Crystal record: Zn4SnGeO8 (F-43m)

The starting structure is that of Zn2SnO4 (Fd-3m), with 1/2 of the Sn replaced by Ge in one ordered arrangement.

Method
r2SCAN: meta-GGA DFT (our DFT code), gave the structure
HSE06: hybrid DFT (VASP), at the r2SCAN geometry

Computing times, on virtual CPUs of a shared AMD EPYC server
Method | k-points | One run
r2SCAN (our DFT code) | 6×6×6 | 54 s on 1 CPU
TASK (VASP) | 6×6×6 | not given
r2SCAN+rVV10 (our DFT code) | 6×6×6 | 34 s on 1 CPU
DD-r2SCANH (VASP) | 4×4×4 | not given
HSE06 (VASP) | 4×4×4 | not given
One run is the wall time to compute the 14-atom cell from scratch, at fixed geometry with those k-points, plus any analysis of its bands, orbitals and charges, which differs between methods. One run of DD-r2SCANH (VASP) leaves out the run for its permittivity.

For the thermal conductivity, force constants were fitted to randomly displaced supercells, with k-meshes of their own, for the phonons' Boltzmann equation with three-phonon, four-phonon and isotope scattering. The crystal is perfect, ordered and at its 0 K volume, and conduction and scattering by electrons are left out. With r2SCAN or PBEsol, half of about 90 measured crystals came within a fifth and nine in ten within a factor of 2, not counting the softest and most anharmonic, for which no value is given. Heat that tunnels between modes is added, by Wigner's formula. A random alloy can conduct several times less than an ordered one, and tens of times less if its masses differ widely. A learned potential lacks long-range dipole forces, and is typically 10 to 25% from DFT.

Structure
The crystal is cubic (F-43m). Its primitive cell in POSCAR format:
Zn4SnGeO8
1.0
0 4.2468 4.2468
4.2468 0 4.2468
4.2468 4.2468 0
O Zn Ge Sn
8 4 1 1
Direct
0.6328 0.6328 0.1015
0.1015 0.6328 0.6328
0.6328 0.6328 0.6328
0.6328 0.1015 0.6328
0.1277 0.1277 0.6169
0.6169 0.1277 0.1277
0.1277 0.1277 0.1277
0.1277 0.6169 0.1277
0.8749 0.8749 0.3753
0.3753 0.8749 0.8749
0.8749 0.8749 0.8749
0.8749 0.3753 0.8749
0.25 0.25 0.25
0.5 0.5 0.5

Properties
Property | r2SCAN | HSE06
Band gap (eV) | 1.64 | 2.84
Formation energy (eV/atom) | −1.653 | n/a
Volume per atom (Å³) | 10.94 | n/a
Mean lattice thermal conductivity at 300 K (W/(m K)) | 7.59 | n/a

In r2SCAN the gap is nearly direct; the valence edge is mainly O p; the conduction edge is mainly Zn s and O s. The hybrid DD-r2SCANH in the program VASP disagrees on the band gap, giving 3.74 eV. PBEsol in the program VASP disagrees on the band gap, giving 0.88 eV.

Stability
At 0 K, r2SCAN finds no imaginary vibration at the zone centre.